Crystal record: Mn8Ga (I4/mmm)

This crystal was modelled from Co8Ga (I4/mmm) by replacing Co by Mn.

The geometry is from r2SCAN (VASP, 500 eV cutoff) under symmetry constraints. Values from PBEsol (VASP), the machine-learned potential MACE-MPA-0 and GAM (VASP) follow a separate relaxation.

Computing times, on virtual CPUs of a shared Intel Xeon server
Method | k-points | One run
r2SCAN (VASP) | 9×9×9 | not given
PBEsol (VASP) | 9×9×9 | not given
GAM (VASP) | 9×9×9 | not given
MACE-MPA-0 | n/a | under 1 s on 1 CPU
PBEsol+DMFT (w2dynamics) | 10×10×10 | 13 min on 8 CPUs
One run is the wall time to compute the 9-atom cell from scratch, at fixed geometry with those k-points, plus any analysis of its bands, orbitals and charges, which differs between methods. DMFT's k-points and times are for primitive cells, which can have fewer atoms, and one run covers its bands and all the iterations of its loop.

The properties listed below are for a state with no moment on Mn. The formation energy's elemental references include antiferromagnetic fcc Mn. GAM is a nonseparable gradient functional of the Minnesota family, made for molecules, including those with transition metals. The density of states is a broadened average over interpolated bands, and can be 20% or more from the value at the Fermi level itself. A review of the runs doubts the formation energy, volume per atom and density of states from r2SCAN (VASP) and GAM (VASP), as a missing or small moment may come from starting with too little spin, or none.

Property | Method and value
Formation energy (eV/atom) | r2SCAN gives 0.444, PBEsol gives −0.030, MACE-MPA-0 gives −0.040, GAM gives 0.463
Volume per atom (Å³) | r2SCAN gives 10.86, PBEsol gives 10.74, MACE-MPA-0 gives 11.57, GAM gives 10.99
Bulk modulus (GPa) | MACE-MPA-0 gives 132
Density of states at E_F (states/eV per atom) | r2SCAN gives 1.01, PBEsol gives 1.21, GAM gives 1.36

It has no band gap in r2SCAN, and the states at the Fermi level are mainly Mn d. Dynamical mean-field theory (PBEsol+DMFT in w2dynamics; U = 6 eV and J = 0.76 eV on Mn d) describes the paramagnet at 600 K. Such results depend on U and J. The paramagnet is a Fermi liquid. It has a mass enhancement of 1.7 and no large unscreened d moment.

At 0 K, MACE-MPA-0 finds no imaginary vibration in a supercell of 72 atoms. In r2SCAN it is unstable against its elements.

data_Mn8Ga
_symmetry_space_group_name_H-M 'I4/mmm'
_symmetry_Int_Tables_number 139
_cell_length_a 7.441
_cell_length_b 7.441
_cell_length_c 3.53
_cell_angle_alpha 90
_cell_angle_beta 90
_cell_angle_gamma 90
loop_
_atom_site_label
_atom_site_fract_x
_atom_site_fract_y
_atom_site_fract_z
Mn1 0.3225 0.3225 0
Mn2 0 0.3437 0
Ga1 0 0 0